Relaxed structures: Ta2W2MoRu5

In Ta2W2MoRu5, one Ru atom in 15 (next to 2 Mo, 5 Ru, 2 Ta and 4 W) was replaced by Co or Ni. All runs used one cell of 30 atoms, in which the atoms and the lattice relaxed.

Ta2W2MoRu5 (P2/m), relaxed in r2SCAN+rVV10:
{"group": "P2/m", "cell": {"a": 6.894, "b": 2.96, "c": 7.448, "beta": 97.21}, "sites": [["Mo", "1f", 0, 0.5, 0.5], ["Ru", "1d", 0.5, 0, 0], ["Ru", "2m", 0.0832, 0, 0.8223], ["Ru", "2m", 0.3266, 0, 0.386], ["Ta", "2n", 0.2187, 0.5, 0.1076], ["W", "2n", 0.351, 0.5, 0.6861]]}

Ta2W2MoRu5 (P2/m), relaxed in HSE06:
{"group": "P2/m", "cell": {"a": 6.904, "b": 2.963, "c": 7.407, "beta": 96.61}, "sites": [["Mo", "1f", 0, 0.5, 0.5], ["Ru", "1d", 0.5, 0, 0], ["Ru", "2m", 0.0835, 0, 0.8228], ["Ru", "2m", 0.3293, 0, 0.3816], ["Ta", "2n", 0.2174, 0.5, 0.1067], ["W", "2n", 0.3485, 0.5, 0.6827]]}

Ta2W2MoRu5 (P2/m), relaxed in HISS:
{"group": "P2/m", "cell": {"a": 6.89, "b": 2.952, "c": 7.388, "beta": 96.39}, "sites": [["Mo", "1f", 0, 0.5, 0.5], ["Ru", "1d", 0.5, 0, 0], ["Ru", "2m", 0.084, 0, 0.8231], ["Ru", "2m", 0.3295, 0, 0.3789], ["Ta", "2n", 0.2159, 0.5, 0.1058], ["W", "2n", 0.3494, 0.5, 0.6812]]}

Co substituting for Ru (next to 2 Mo, 5 Ru, 2 Ta and 4 W) in Ta2W2MoRu5 (P2/m), 1 in 15, relaxed in r2SCAN:
30
Lattice="-6.8702 0 0.169 0.8529 0 -7.4624 0 -8.848 0" pbc="T T T"
Ru -2.638 0 -7.235
Ta -4.646 -7.364 -6.512
Ta -4.618 -4.424 -6.529
Ta -4.646 -1.484 -6.512
Ru 0.109 -5.902 -6.14
Ru 0.109 -2.946 -6.14
Ru 0.11 0 -6.131
W -1.848 -4.424 -5.077
W -1.821 -7.349 -5.036
W -1.821 -1.499 -5.036
Ru -4.042 0 -4.453
Ru -4.12 -5.888 -4.446
Ru -4.12 -2.96 -4.446
Mo 0.423 -4.424 -3.75
Mo -6.406 -7.377 -3.541
Mo -6.406 -1.471 -3.541
Co -1.775 0 -2.99
Ru -1.899 -5.904 -2.837
Ru -1.899 -2.944 -2.837
W -4.115 -7.475 -2.185
W -4.213 -4.424 -2.228
W -4.115 -1.373 -2.185
Ru -6.148 -5.905 -1.189
Ru -6.148 -2.943 -1.189
Ru -6.168 0 -1.174
Ta -1.471 -7.425 -0.823
Ta -1.421 -4.424 -0.769
Ta -1.471 -1.423 -0.823
Ru -3.449 -5.906 0.085
Ru -3.449 -2.942 0.085

Co substituting for Ru (next to 2 Mo, 5 Ru, 2 Ta and 4 W) in Ta2W2MoRu5 (P2/m), 1 in 15, relaxed in PBEsol:
30
Lattice="-6.8286 0 0.1947 0.8755 0 -7.4622 0 -8.7736 0" pbc="T T T"
Ru -2.566 -5.856 -7.339
Ru -2.566 -2.918 -7.339
Ru -2.6 0 -7.232
Ta -4.598 -7.303 -6.483
Ta -4.575 -4.387 -6.494
Ta -4.598 -1.471 -6.483
Ru 0.126 -5.853 -6.138
Ru 0.126 -2.92 -6.138
Ru 0.126 0 -6.132
W -1.82 -4.387 -5.081
W -1.798 -7.298 -5.044
W -1.798 -1.476 -5.044
Ru -4.082 -5.844 -4.398
Ru -4.082 -2.93 -4.398
Ru -4.007 0 -4.411
Mo -6.372 -4.387 -3.553
Mo -6.345 -7.32 -3.518
Mo -6.345 -1.453 -3.518
Co -1.755 0 -2.98
Ru -1.835 -5.859 -2.876
Ru -1.835 -2.915 -2.876
W -4.079 -7.382 -2.157
W -4.151 -4.387 -2.18
W -4.079 -1.391 -2.157
Ru -6.107 -5.854 -1.171
Ru -6.107 -2.919 -1.171
Ru -6.126 0 -1.159
Ta -1.472 -7.355 -0.83
Ta -1.434 -4.387 -0.782
Ta -1.472 -1.419 -0.83

Co substituting for Ru (next to 2 Mo, 5 Ru, 2 Ta and 4 W) in Ta2W2MoRu5 (P2/m), 1 in 15, relaxed in HSE06:
30
Lattice="-6.8615 0 0.1414 0.8233 0 -7.3999 0 -8.8467 0" pbc="T T T"
Ru -2.659 0 -7.201
Ta -4.671 -7.367 -6.476
Ta -4.64 -4.423 -6.503
Ta -4.671 -1.48 -6.476
Ru 0.087 -5.901 -6.096
Ru 0.087 -2.946 -6.096
Ru 0.089 0 -6.097
W -1.823 -7.339 -4.98
W -1.849 -4.423 -5.022
W -1.823 -1.507 -4.98
Ru -4.111 -5.884 -4.461
Ru -4.111 -2.963 -4.461
Ru -4.033 0 -4.451
Mo 0.407 -4.423 -3.715
Mo -6.421 -7.377 -3.54
Mo -6.421 -1.469 -3.54
Co -1.759 0 -2.964
Ru -1.934 -5.901 -2.785
Ru -1.934 -2.946 -2.785
W -4.237 -4.423 -2.253
W -4.141 -7.486 -2.193
W -4.141 -1.361 -2.193
Ru -6.15 -5.908 -1.199
Ru -6.15 -2.939 -1.199
Ru -6.172 0 -1.187
Ta -1.469 -7.421 -0.812
Ta -1.414 -4.423 -0.762
Ta -1.469 -1.426 -0.812
Ru -3.442 -5.904 0.065
Ru -3.442 -2.943 0.065

Ni substituting for Ru (next to 2 Mo, 5 Ru, 2 Ta and 4 W) in Ta2W2MoRu5 (P2/m), 1 in 15, relaxed in r2SCAN:
30
Lattice="-6.8634 0 0.168 0.8502 0 -7.4781 0 -8.8449 0" pbc="T T T"
Ru -2.616 0 -7.282
Ta -4.629 -7.361 -6.528
Ta -4.597 -4.422 -6.542
Ta -4.629 -1.484 -6.528
Ru 0.12 -5.898 -6.147
Ru 0.12 -2.947 -6.147
Ru 0.108 0 -6.121
W -1.831 -7.312 -5.068
W -1.857 -4.422 -5.091
W -1.831 -1.533 -5.068
Ru -4.046 0 -4.474
Ru -4.135 -5.886 -4.439
Ru -4.135 -2.959 -4.439
Mo 0.408 -4.422 -3.755
Mo -6.412 -7.381 -3.549
Mo -6.412 -1.464 -3.549
Ni -1.818 0 -3.03
Ru -1.9 -5.903 -2.837
Ru -1.9 -2.942 -2.837
W -4.118 -7.454 -2.198
W -4.207 -4.422 -2.239
W -4.118 -1.391 -2.198
Ru -6.136 -5.904 -1.186
Ru -6.136 -2.941 -1.186
Ru -6.164 0 -1.153
Ta -1.454 -7.416 -0.81
Ta -1.411 -4.422 -0.77
Ta -1.454 -1.429 -0.81
Ru -3.434 -5.903 0.076
Ru -3.434 -2.942 0.076

Ni substituting for Ru (next to 2 Mo, 5 Ru, 2 Ta and 4 W) in Ta2W2MoRu5 (P2/m), 1 in 15, relaxed in PBEsol:
30
Lattice="-6.8165 0 0.2281 0.909 0 -7.5157 0 -8.7372 0" pbc="T T T"
Ru -2.556 -5.826 -7.307
Ru -2.556 -2.911 -7.307
Ru -2.567 0 -7.3
Ta -4.573 -7.279 -6.509
Ta -4.567 -4.369 -6.513
Ta -4.573 -1.458 -6.509
Ru 0.148 -5.827 -6.178
Ru 0.148 -2.91 -6.178
Ru 0.146 0 -6.172
W -1.778 -7.274 -5.096
W -1.786 -4.369 -5.099
W -1.778 -1.464 -5.096
Ru -4.053 -5.827 -4.404
Ru -4.053 -2.91 -4.404
Ru -3.98 0 -4.412
Mo -6.296 -7.298 -3.517
Mo -6.298 -4.369 -3.53
Mo -6.296 -1.439 -3.517
Ni -1.733 0 -2.99
Ru -1.762 -5.85 -2.937
Ru -1.762 -2.887 -2.937
W -4.056 -7.304 -2.144
W -4.084 -4.369 -2.149
W -4.056 -1.434 -2.144
Ru -6.09 -5.83 -1.154
Ru -6.09 -2.907 -1.154
Ru -6.127 0 -1.145
Ta -1.488 -7.297 -0.818
Ta -1.471 -4.369 -0.807
Ta -1.488 -1.44 -0.818

Ni substituting for Ru (next to 2 Mo, 5 Ru, 2 Ta and 4 W) in Ta2W2MoRu5 (P2/m), 1 in 15, relaxed in r2SCAN+rVV10:
30
Lattice="-6.8437 0 0.1716 0.852 0 -7.463 0 -8.8176 0" pbc="T T T"
Ru -2.605 0 -7.265
Ta -4.612 -7.337 -6.512
Ta -4.58 -4.409 -6.525
Ta -4.612 -1.48 -6.512
Ru 0.123 -5.88 -6.133
Ru 0.123 -2.938 -6.133
Ru 0.112 0 -6.107
W -1.827 -7.291 -5.059
W -1.853 -4.409 -5.082
W -1.827 -1.526 -5.059
Ru -4.034 0 -4.46
Ru -4.124 -5.869 -4.423
Ru -4.124 -2.949 -4.423
Mo 0.41 -4.409 -3.748
Mo -6.391 -7.358 -3.538
Mo -6.391 -1.459 -3.538
Ni -1.809 0 -3.018
Ru -1.888 -5.885 -2.835
Ru -1.888 -2.932 -2.835
W -4.101 -7.429 -2.189
W -4.188 -4.409 -2.227
W -4.101 -1.388 -2.189
Ru -6.118 -5.886 -1.181
Ru -6.118 -2.932 -1.181
Ru -6.145 0 -1.15
Ta -1.45 -7.393 -0.808
Ta -1.407 -4.409 -0.769
Ta -1.45 -1.425 -0.808
Ru -3.423 -5.885 0.078
Ru -3.423 -2.933 0.078

Ni substituting for Ru (next to 2 Mo, 5 Ru, 2 Ta and 4 W) in Ta2W2MoRu5 (P2/m), 1 in 15, relaxed in HSE06:
30
Lattice="-6.8488 0 0.1155 0.7931 0 -7.4032 0 -8.8654 0" pbc="T T T"
Ru -2.646 0 -7.254
Ta -4.673 -7.384 -6.502
Ta -4.647 -4.433 -6.532
Ta -4.673 -1.482 -6.502
Ru 0.077 -5.914 -6.09
Ru 0.077 -2.952 -6.09
Ru 0.063 0 -6.079
W -1.851 -7.32 -4.999
W -1.867 -4.433 -5.021
W -1.851 -1.545 -4.999
Ru -4.13 -5.892 -4.482
Ru -4.13 -2.974 -4.482
Ru -4.081 0 -4.489
Mo 0.381 -4.433 -3.714
Mo -6.441 -7.41 -3.555
Mo -6.441 -1.455 -3.555
Ni -1.864 0 -3.054
Ru -1.945 -5.901 -2.771
Ru -1.945 -2.964 -2.771
W -4.232 -4.433 -2.286
W -4.141 -7.48 -2.232
W -4.141 -1.386 -2.232
Ru -6.135 -5.922 -1.216
Ru -6.135 -2.944 -1.216
Ru -6.152 0 -1.17
Ta -1.439 -7.432 -0.809
Ta -1.402 -4.433 -0.755
Ta -1.439 -1.433 -0.809
Ru -3.427 -5.919 0.055
Ru -3.427 -2.947 0.055

Ni substituting for Ru (next to 2 Mo, 5 Ru, 2 Ta and 4 W) in Ta2W2MoRu5 (P2/m), 1 in 15, relaxed in HISS:
30
Lattice="-6.8328 0 0.1046 0.7799 0 -7.3748 0 -8.854 0" pbc="T T T"
Ru -2.648 0 -7.23
Ta -4.678 -7.376 -6.493
Ta -4.652 -4.427 -6.526
Ta -4.678 -1.478 -6.493
Ru 0.071 -5.907 -6.065
Ru 0.071 -2.947 -6.065
Ru 0.058 0 -6.057
W -1.86 -7.303 -4.97
W -1.872 -4.427 -5.003
W -1.86 -1.551 -4.97
Ru -4.127 -5.884 -4.49
Ru -4.127 -2.97 -4.49
Ru -4.073 0 -4.495
Mo 0.374 -4.427 -3.699
Mo -6.43 -7.397 -3.551
Mo -6.43 -1.457 -3.551
Ni -1.857 0 -3.049
Ru -1.954 -5.889 -2.746
Ru -1.954 -2.965 -2.746
W -4.224 -4.427 -2.296
W -4.127 -7.487 -2.232
W -4.127 -1.367 -2.232
Ru -6.125 -5.914 -1.222
Ru -6.125 -2.94 -1.222
Ru -6.14 0 -1.176
Ta -1.434 -7.424 -0.8
Ta -1.434 -1.43 -0.8
Ta -1.397 -4.427 -0.745
Ru -3.421 -5.911 0.049
Ru -3.421 -2.943 0.049
